Relaxed structures: ReSi

In ReSi, every Si atom was replaced by Ga or Ge. Each began in the structure of ReSi, and the atoms and the lattice relaxed within its symmetry.

ReSi (P213), relaxed in r2SCAN (our DFT code):
{"group": "P2_13", "cell": {"a": 4.769}, "sites": [["Re", "4a", 0.1158, 0.1158, 0.1158], ["Si", "4a", 0.0945, 0.5945, 0.9055]]}

ReSi (P213), relaxed in r2SCAN+SOC (our DFT code):
{"group": "P2_13", "cell": {"a": 4.768}, "sites": [["Re", "4a", 0.1158, 0.1158, 0.1158], ["Si", "4a", 0.0943, 0.5943, 0.9057]]}

ReSi (P213), relaxed in MS1 (VASP):
{"group": "P2_13", "cell": {"a": 4.755}, "sites": [["Re", "4a", 0.1135, 0.1135, 0.1135], ["Si", "4a", 0.0951, 0.5951, 0.9049]]}

ReGa (P213), relaxed in r2SCAN (our DFT code):
{"group": "P2_13", "cell": {"a": 4.887}, "sites": [["Ga", "4a", 0.0986, 0.5986, 0.9014], ["Re", "4a", 0.1118, 0.1118, 0.1118]]}

ReGa (P213), relaxed in PBEsol (our DFT code):
{"group": "P2_13", "cell": {"a": 4.871}, "sites": [["Ga", "4a", 0.0985, 0.5985, 0.9015], ["Re", "4a", 0.1111, 0.1111, 0.1111]]}

ReGa (P213), relaxed in LDA (GPAW):
{"group": "P2_13", "cell": {"a": 4.846}, "sites": [["Ga", "4a", 0.0984, 0.5984, 0.9016], ["Re", "4a", 0.1109, 0.1109, 0.1109]]}

ReGa (P213), relaxed in r2SCAN+SOC (our DFT code):
{"group": "P2_13", "cell": {"a": 4.89}, "sites": [["Ga", "4a", 0.0985, 0.5985, 0.9015], ["Re", "4a", 0.1118, 0.1118, 0.1118]]}

ReGa (P213), relaxed in MS1 (VASP):
{"group": "P2_13", "cell": {"a": 4.855}, "sites": [["Ga", "4a", 0.1002, 0.6002, 0.8998], ["Re", "4a", 0.1114, 0.1114, 0.1114]]}

ReGe (P213), relaxed in r2SCAN (our DFT code):
{"group": "P2_13", "cell": {"a": 4.899}, "sites": [["Ge", "4a", 0.0933, 0.5933, 0.9067], ["Re", "4a", 0.1181, 0.1181, 0.1181]]}

ReGe (P213), relaxed in LDA (GPAW):
{"group": "P2_13", "cell": {"a": 4.851}, "sites": [["Ge", "4a", 0.0935, 0.5935, 0.9065], ["Re", "4a", 0.1166, 0.1166, 0.1166]]}

ReGe (P213), relaxed in r2SCAN+SOC (our DFT code):
{"group": "P2_13", "cell": {"a": 4.901}, "sites": [["Ge", "4a", 0.093, 0.593, 0.907], ["Re", "4a", 0.1182, 0.1182, 0.1182]]}

ReGe (P213), relaxed in MS1 (VASP):
{"group": "P2_13", "cell": {"a": 4.871}, "sites": [["Ge", "4a", 0.0917, 0.5917, 0.9083], ["Re", "4a", 0.1173, 0.1173, 0.1173]]}

ReGe (P213), held on the lattice of ReSi, relaxed in r2SCAN (our DFT code):
{"group": "P2_13", "cell": {"a": 4.769}, "sites": [["Ge", "4a", 0.0948, 0.5948, 0.9052], ["Re", "4a", 0.1131, 0.1131, 0.1131]]}

ReGe (P213), held on the lattice of ReSi, relaxed in PBEsol (our DFT code):
{"group": "P2_13", "cell": {"a": 4.758}, "sites": [["Ge", "4a", 0.095, 0.595, 0.905], ["Re", "4a", 0.1122, 0.1122, 0.1122]]}

ReGe (P213), held on the lattice of ReSi, relaxed in LDA (GPAW):
{"group": "P2_13", "cell": {"a": 4.734}, "sites": [["Ge", "4a", 0.0948, 0.5948, 0.9052], ["Re", "4a", 0.1124, 0.1124, 0.1124]]}

ReGe (P213), held on the lattice of ReSi, relaxed in r2SCAN+SOC (our DFT code):
{"group": "P2_13", "cell": {"a": 4.768}, "sites": [["Ge", "4a", 0.0947, 0.5947, 0.9053], ["Re", "4a", 0.1131, 0.1131, 0.1131]]}

ReGe (P213), held on the lattice of ReSi, relaxed in MS1 (VASP):
{"group": "P2_13", "cell": {"a": 4.755}, "sites": [["Ge", "4a", 0.0934, 0.5934, 0.9066], ["Re", "4a", 0.1131, 0.1131, 0.1131]]}
